Computed properties of AgPO3 (R3m)

AgPO3 was modelled from AgNO3 (R3m) by replacing N by P.

PBEsol: plane-wave DFT (GPAW), gave the structure
G0W0@PBE: many-body GW (VASP), at the PBEsol geometry
SevenNet-l3i5: machine-learned potential, relaxed for itself

Computing times, on virtual CPUs of a shared server
Method | k-points | One run
PBEsol (GPAW) | 7×7×7 | 54 s on 2 CPUs
SCAN (VASP) | 7×7×7 | not given
r2SCAN0 (VASP) | 4×4×4 | not given
G0W0@PBE (VASP) | 3×3×3 | not given
SevenNet-l3i5 | n/a | under 1 s on 1 CPU
One run is the wall time to compute the 5-atom cell from scratch, at fixed geometry with those k-points, plus any analysis of its bands, orbitals and charges, which differs between methods.

A machine-learned potential finds that this structure, once disturbed, distorts and gains at least 139 meV per atom. The G0W0@PBE gap is rough, as its k-mesh is coarse. The formation energy's elemental references include orthorhombic P.

The crystal is trigonal (R3m). Its primitive cell in extended XYZ format, in Å:
5
Lattice="2.7426 1.5835 2.6279 -2.7426 1.5835 2.6279 0 -3.1669 2.6279" pbc="T T T"
P 0 0 4.468
O 0 -1.502 4.519
O 1.301 0.751 4.519
O -1.301 0.751 4.519
Ag 0 0 0.118

Ag has 3 O at 2.43 Å; P has 3 O at 1.50 Å.

At 0 K, PBEsol finds it unstable against strain.

Property | Method and value
Band gap (eV) | PBEsol gives 1.10, G0W0@PBE gives 3.20
Formation energy (eV/atom) | PBEsol gives −1.164, SevenNet-l3i5 gives −1.253
Volume per atom (Å³) | PBEsol gives 13.70, SevenNet-l3i5 gives 14.73
Highest TO phonon at Γ (cm⁻¹) | PBEsol gives 1202, SevenNet-l3i5 gives 1195

In PBEsol the gap is indirect; the valence edge is mainly Ag d and O p; the conduction edge is mainly Ag s and O s. LDA in the program Quantum ESPRESSO disagrees on the volume per atom, giving 12.10 Å³. Local-orbital PBE in the program CP2K disagrees on the volume per atom, giving 16.08 Å³. RPBE in the program VASP has no result, as its relaxation didn't settle in 14 steps.